Relaxed structures: SnSe

Biaxial strain was applied to SnSe in the (010) plane. Positive strain is tensile. The atoms and the rest of the lattice relaxed, so that the only stress is the imposed one.

SnSe (Cmcm), -2% biaxial strain in the (010) plane, relaxed in rev-vdW-DF2 (VASP):
{"group": "Cmcm", "cell": {"a": 4.176, "b": 11.861, "c": 4.193}, "sites": [["Se", "4c", 0, 0.3556, 0.25], ["Sn", "4c", 0, 0.1228, 0.25]]}

SnSe (Cmcm), -1% biaxial strain in the (010) plane, relaxed in rev-vdW-DF2 (VASP):
{"group": "Cmcm", "cell": {"a": 4.219, "b": 11.81, "c": 4.236}, "sites": [["Se", "4c", 0, 0.3574, 0.25], ["Sn", "4c", 0, 0.1245, 0.25]]}

SnSe (Cmcm), +1% biaxial strain in the (010) plane, relaxed in rev-vdW-DF2 (VASP):
{"group": "Cmcm", "cell": {"a": 4.304, "b": 11.754, "c": 4.321}, "sites": [["Se", "4c", 0, 0.3597, 0.25], ["Sn", "4c", 0, 0.1272, 0.25]]}

SnSe (Cmcm), +2% biaxial strain in the (010) plane, relaxed in rev-vdW-DF2 (VASP):
{"group": "Cmcm", "cell": {"a": 4.347, "b": 11.727, "c": 4.364}, "sites": [["Se", "4c", 0, 0.3606, 0.25], ["Sn", "4c", 0, 0.1281, 0.25]]}

SnSe (Cmcm), +2% biaxial strain in the (010) plane, other dimensions held, relaxed in rev-vdW-DF2 (VASP):
{"group": "Cmcm", "cell": {"a": 4.347, "b": 11.78, "c": 4.364}, "sites": [["Se", "4c", 0, 0.3601, 0.25], ["Sn", "4c", 0, 0.1285, 0.25]]}
